Crystal record: BaSr4N2S2 (C2/m)

BaSr4N2S2 was modelled from Sr5N2S2 (C2/m) by replacing 20% of the Sr by Ba in an ordered pattern.

Method
The geometry is from r2SCAN (500 eV cutoff) under symmetry constraints. Values from the hybrid HSE06, PBEsol and the machine-learned potential SevenNet-0+D3(BJ) follow a separate relaxation.

Computing times, on virtual CPUs of a shared AMD EPYC server
Method | k-points | One run
r2SCAN | 5×5×4 | 73 s on 1 CPU
PBEsol | 5×5×4 | 31 s on 1 CPU
r2SCAN+SOC | 5×5×4 | 49 s on 2 CPUs
DD-RSH-CAM | 3×3×2 | 53 s on 1 CPU
HSE06 | 3×3×2 | 41 s on 1 CPU
SevenNet-0+D3(BJ) | n/a | under 1 s on 1 CPU
One run is the wall time to compute the 9-atom cell from scratch, at fixed geometry with those k-points, plus any analysis of its bands, orbitals and charges, which differs between methods. One run of DD-RSH-CAM leaves out the run for its permittivity. Semilocal runs correct the energies, forces and stresses of HSE06 for a coarse k-mesh, and a single run's time leaves them out.

The formation energy's elemental references include the S8 molecule. The HSE06 k-mesh is coarse, which can put its gap about 0.05 eV off.

Properties
Property | r2SCAN | HSE06 | PBEsol | SevenNet-0+D3(BJ)
Band gap (eV) | 1.16 | 1.67 | 0.82 | n/a
Formation energy (eV/atom) | −1.396 | −1.217 | −1.242 | −1.293
Volume per atom (Å³) | 26.14 | 26.01 | 25.25 | 25.75
Bulk modulus (GPa) | n/a | 50 | 51 | 44
Harmonic-mean electron mass (m_e) | 0.337 | 0.326 | 0.299 | n/a
Harmonic-mean hole mass (m_e) | 1.98 | 1.80 | 1.80 | n/a
Shear modulus (GPa) | n/a | 25 | 25 | 20

In r2SCAN the gap is indirect; the valence edge is mainly N p. The hybrid DD-RSH-CAM in a DFT program disagrees on the band gap, giving 2.13 eV.

Stability
At 0 K, r2SCAN finds no imaginary vibration at the zone centre. Its r2SCAN energy of mixing from Sr5N2S2 and Ba5N2S2 in the C2/m structure is +6 meV/atom.

Structure
The crystal is monoclinic (C2/m). Its primitive cell in extended XYZ format, in Å:
9
Lattice="6.9722 -2.5169 -0.0391 6.9722 2.5169 -0.0391 -4.6872 0 6.7308" pbc="T T T"
N -0.362 0 2.892
N 9.62 0 3.76
S 5.069 0 0.265
S 4.188 0 6.388
Ba 0 0 0
Sr -1.75 0 4.951
Sr 11.008 0 1.701
Sr 2.016 0 4.139
Sr 7.241 0 2.514